Relaxed structures: W3MoS5Se3

One point defect at a time was put into W3MoS5Se3: S vacancy (site 3 of 5); S vacancy (site 5 of 5). The perfect cell has 24 atoms. Its lattice was held, and the atoms relaxed.

W3MoS5Se3 (Cm), relaxed in PBE+D3(BJ) (GPAW):
{"group": "Cm", "cell": {"a": 25.408, "b": 3.198, "c": 5.535, "beta": 102.26}, "sites": [["Mo", "2a", 0.3731, 0.5, 0.2037], ["S", "2a", 0.0626, 0.5, 0.9007], ["S", "2a", 0.1891, 0.5, 0.0247], ["S", "2a", 0.31, 0.5, 0.4737], ["S", "2a", 0.3111, 0, 0.9751], ["S", "2a", 0.4356, 0.5, 0.5972], ["Se", "2a", 0.0573, 0, 0.398], ["Se", "2a", 0.1945, 0, 0.531], ["Se", "2a", 0.4422, 0, 0.1022], ["W", "2a", 0.1258, 0.5, 0.2912], ["W", "2a", 0.1259, 0, 0.8024], ["W", "2a", 0.3728, 0, 0.7]]}

A neutral S vacancy (site 3 of 5) in W3MoS5Se3 (Cm), 24-atom cell, relaxed in PBE+D3(BJ) (GPAW):
23
Lattice="-1.1357 3.1981 5.4175 1.1357 3.1981 -5.4175 -12.7038 -1.5991 0.0926" pbc="T T T"
W -2.277 3.247 -4.357
S -10.388 1.599 -3.156
Se -4.333 3.2 -2.835
S -7.339 1.599 -2.508
Se -1.023 3.174 -2.163
W -2.872 4.797 -1.557
W -2.877 1.599 -1.483
Mo -9.249 1.599 -1.036
Se -11.118 -0.001 -0.473
Se -11.119 3.199 -0.473
S -4.768 4.797 -0.105
S -7.933 0.002 0.191
S -7.933 3.197 0.191
S -1.671 1.599 0.564
S -1.734 4.797 0.576
W -3.413 3.149 1.06
W -9.811 0 1.693
W -9.811 3.198 1.693
S -11.522 1.599 2.262
Se -5.468 3.196 2.582
S -8.472 1.599 2.907
Se -2.159 3.222 3.254
Mo -10.382 1.599 4.382

A neutral S vacancy (site 5 of 5) in W3MoS5Se3 (Cm), 24-atom cell, relaxed in PBE+D3(BJ) (GPAW):
23
Lattice="-1.1357 3.1981 5.4175 1.1357 3.1981 -5.4175 -12.7038 -1.5991 0.0926" pbc="T T T"
W -2.286 3.198 -4.34
Se -4.336 3.198 -2.856
S -7.334 1.599 -2.491
Se -0.994 3.198 -2.166
W -2.86 1.6 -1.57
W -2.86 4.796 -1.571
Mo -9.249 1.599 -1.07
Se -11.121 -0.013 -0.45
Se -11.121 3.211 -0.45
S -4.773 1.6 -0.115
S -4.774 4.796 -0.115
S -7.956 0.034 0.219
S -7.956 3.164 0.219
S -1.702 1.599 0.534
S -1.702 4.797 0.533
W -3.42 3.198 1.079
W -9.816 -0.039 1.733
W -9.816 3.237 1.733
S -11.516 1.599 2.291
Se -5.471 3.199 2.563
S -8.481 1.599 2.889
Se -2.133 3.198 3.258
Mo -10.386 1.599 4.407
